Relaxed structures: MgCd3ZnTe5

One point defect at a time was put into MgCd3ZnTe5: Cd vacancy (site 2 of 3); Mg-on-Cd antisite (site 2 of 3); Te interstitial. The perfect cell has 30 atoms. Its lattice was held, and the atoms relaxed.

MgCd3ZnTe5 (Cm), relaxed in PBEsol (VASP):
{"group": "Cm", "cell": {"a": 14.982, "b": 4.518, "c": 11.086, "beta": 119.37}, "sites": [["Cd", "2a", 0.0034, 0, 0.002], ["Cd", "2a", 0.0962, 0.5, 0.3973], ["Cd", "2a", 0.2017, 0, 0.8078], ["Mg", "2a", 0.3973, 0, 0.5917], ["Te", "2a", 0.1107, 0.5, 0.1536], ["Te", "2a", 0.1996, 0, 0.5531], ["Te", "2a", 0.3038, 0.5, 0.9649], ["Te", "2a", 0.3902, 0, 0.3349], ["Te", "2a", 0.496, 0.5, 0.744], ["Zn", "2a", 0.3012, 0.5, 0.2006]]}

A neutral Cd vacancy (site 2 of 3) in MgCd3ZnTe5 (Cm), 30-atom cell, relaxed in PBEsol (VASP):
29
Lattice="7.4912 -6.7773 0.0047 7.4912 6.7773 0.0047 -5.4421 0 9.6577" pbc="T T T"
Te 10.213 -2.284 0.359
Te 2.813 0 0.353
Te 10.213 2.284 0.359
Cd 10.893 0 1.867
Cd 3.37 -2.264 1.992
Cd 3.37 2.264 1.992
Te 6.166 -2.246 2.453
Te -1.33 0 2.468
Te 6.166 2.246 2.453
Mg 6.931 -4.508 3.946
Mg 6.931 4.508 3.946
Mg 6.734 0 4.044
Te 9.542 0 4.351
Te 2.155 -1.987 4.497
Te 2.155 1.987 4.497
Cd 2.745 -4.417 5.76
Cd 2.745 4.417 5.76
Te 5.511 -4.504 6.413
Te 5.262 0 6.442
Te 5.511 4.504 6.413
Zn 6.093 -2.19 7.684
Zn -1.288 0 7.696
Zn 6.093 2.19 7.684
Te 1.334 0 7.9
Te 1.221 -4.52 8.163
Te 1.221 4.52 8.163
Cd 1.968 -2.166 9.563
Cd 9.55 0 9.643
Cd 1.968 2.166 9.563

A neutral Mg-on-Cd antisite (site 2 of 3) in MgCd3ZnTe5 (Cm), 30-atom cell, relaxed in PBEsol (VASP):
30
Lattice="7.4912 -6.7773 0.0047 7.4912 6.7773 0.0047 -5.4421 0 9.6577" pbc="T T T"
Te 10.24 -2.261 0.348
Te 2.749 0 0.339
Te 10.24 2.261 0.348
Cd 3.422 -2.258 1.864
Cd 10.915 0 1.864
Cd 3.422 2.258 1.864
Te 6.16 -2.257 2.476
Te -1.333 0 2.473
Te 6.16 2.257 2.476
Mg 6.815 -4.516 3.947
Mg 6.815 4.516 3.947
Mg 6.807 0 3.957
Te 2.077 -2.234 4.331
Te 9.561 0 4.326
Te 2.077 2.234 4.331
Cd 2.767 -4.512 5.821
Mg 2.772 0 5.827
Cd 2.767 4.512 5.821
Te 5.516 -4.517 6.425
Te 5.5 0 6.43
Te 5.516 4.517 6.425
Zn 6.119 -2.259 7.726
Zn -1.373 0 7.72
Zn 6.119 2.259 7.726
Te 1.225 -4.517 8.179
Te 1.23 0 8.155
Te 1.225 4.517 8.179
Cd 2.007 -2.252 9.639
Cd 9.499 0 9.647
Cd 2.007 2.252 9.639

A neutral Te interstitial in MgCd3ZnTe5 (Cm), 30-atom cell, relaxed in PBEsol (VASP):
31
Lattice="7.4912 -6.7773 0.0047 7.4912 6.7773 0.0047 -5.4421 0 9.6577" pbc="T T T"
Cd 14.829 0.046 0.042
Cd 7.338 2.218 0.038
Te 10.339 -2.257 0.339
Te 2.621 0.085 0.363
Te 10.112 2.179 0.368
Cd 2.814 -2.257 1.782
Cd 10.854 -0.011 1.956
Cd 3.363 2.275 1.951
Te 7.546 -2.257 2.315
Te 6.099 -6.727 2.539
Te 6.099 2.214 2.539
Te 4.996 -2.257 3.481
Mg 6.789 -4.478 4.005
Mg 6.789 -0.035 4.005
Mg 6.583 4.521 3.992
Te 9.565 0.075 4.431
Te 2.073 2.189 4.427
Te 1.808 -2.257 4.486
Cd 2.698 4.521 5.832
Cd 2.828 -4.482 5.883
Cd 2.828 -0.031 5.883
Te 5.544 -4.531 6.531
Te 5.544 0.017 6.531
Te 5.414 4.521 6.5
Zn 6.214 -2.257 7.742
Zn -1.472 -0.025 7.774
Zn 6.019 2.289 7.779
Te 1.13 -4.562 8.136
Te 1.13 0.049 8.136
Te 1.267 4.521 8.241
Cd 2.122 -2.257 9.222
